Relaxed structures: Cd2SeTe

In Cd2SeTe, one Te atom in 9 was replaced by As, Sb or Bi. All runs used one cell of 36 atoms, in which the atoms and the lattice relaxed.

Cd2SeTe (P3m1), relaxed in LDA (GPAW):
{"group": "P3m1", "cell": {"a": 4.376, "c": 7.167}, "sites": [["Cd", "1a", 0, 0, 0.5142], ["Cd", "1b", "1/3", "2/3", 0.9842], ["Se", "1b", "1/3", "2/3", 0.6217], ["Te", "1a", 0, 0, 0.1282]]}

As substituting for Te in Cd2SeTe (P3m1), 1 in 9, relaxed in LDA (GPAW):
{"group": "R3m", "cell": {"a": 13.018, "c": 21.563}, "sites": [["As", "3a", 0, 0, 0.7104], ["Cd", "3a", 0, 0, 0.1719], ["Cd", "3a", 0, 0, 0.5048], ["Cd", "3a", 0, 0, 0.8287], ["Cd", "9b", 0.2054, 0.1027, 0.663], ["Cd", "9b", 0.2218, 0.4436, 0.9937], ["Cd", "9b", 0.2219, 0.4437, 0.6611], ["Cd", "18c", 0.0007, 0.3353, 0.1714], ["Se", "9b", 0.2197, 0.1099, 0.8743], ["Se", "9b", 0.2218, 0.4436, 0.8737], ["Se", "9b", 0.2219, 0.111, 0.5421], ["Te", "3a", 0, 0, 0.0436], ["Te", "3a", 0, 0, 0.3762], ["Te", "18c", 0.0032, 0.3346, 0.3762]]}

Sb substituting for Te in Cd2SeTe (P3m1), 1 in 9, relaxed in LDA (GPAW):
{"group": "R3m", "cell": {"a": 13.065, "c": 21.648}, "sites": [["Cd", "3a", 0, 0, 0.1715], ["Cd", "3a", 0, 0, 0.5042], ["Cd", "3a", 0, 0, 0.8361], ["Cd", "9b", 0.2153, 0.1076, 0.6594], ["Cd", "9b", 0.2215, 0.4429, 0.6628], ["Cd", "9b", 0.2219, 0.4439, 0.9936], ["Cd", "18c", 0.0022, 0.3343, 0.5045], ["Sb", "3a", 0, 0, 0.7115], ["Se", "9b", 0.2218, 0.4437, 0.2062], ["Se", "9b", 0.2219, 0.4437, 0.8738], ["Se", "9b", 0.2219, 0.111, 0.8764], ["Te", "3a", 0, 0, 0.0436], ["Te", "3a", 0, 0, 0.3757], ["Te", "18c", 0.0024, 0.3335, 0.3764]]}

Bi substituting for Te in Cd2SeTe (P3m1), 1 in 9, spin-polarized, relaxed in LDA (GPAW):
{"group": "R3m", "cell": {"a": 13.074, "c": 21.744}, "sites": [["Bi", "3a", 0, 0, 0.7134], ["Cd", "3a", 0, 0, 0.1718], ["Cd", "3a", 0, 0, 0.5034], ["Cd", "3a", 0, 0, 0.8411], ["Cd", "9b", 0.2197, 0.1098, 0.6568], ["Cd", "9b", 0.2216, 0.4431, 0.6632], ["Cd", "9b", 0.2218, 0.4435, 0.9937], ["Cd", "18c", 0.0024, 0.3352, 0.5045], ["Se", "9b", 0.2217, 0.4433, 0.2047], ["Se", "9b", 0.2218, 0.4435, 0.5439], ["Se", "9b", 0.2219, 0.4438, 0.8742], ["Te", "3a", 0, 0, 0.0441], ["Te", "3a", 0, 0, 0.3753], ["Te", "18c", 0.0028, 0.334, 0.3766]]}
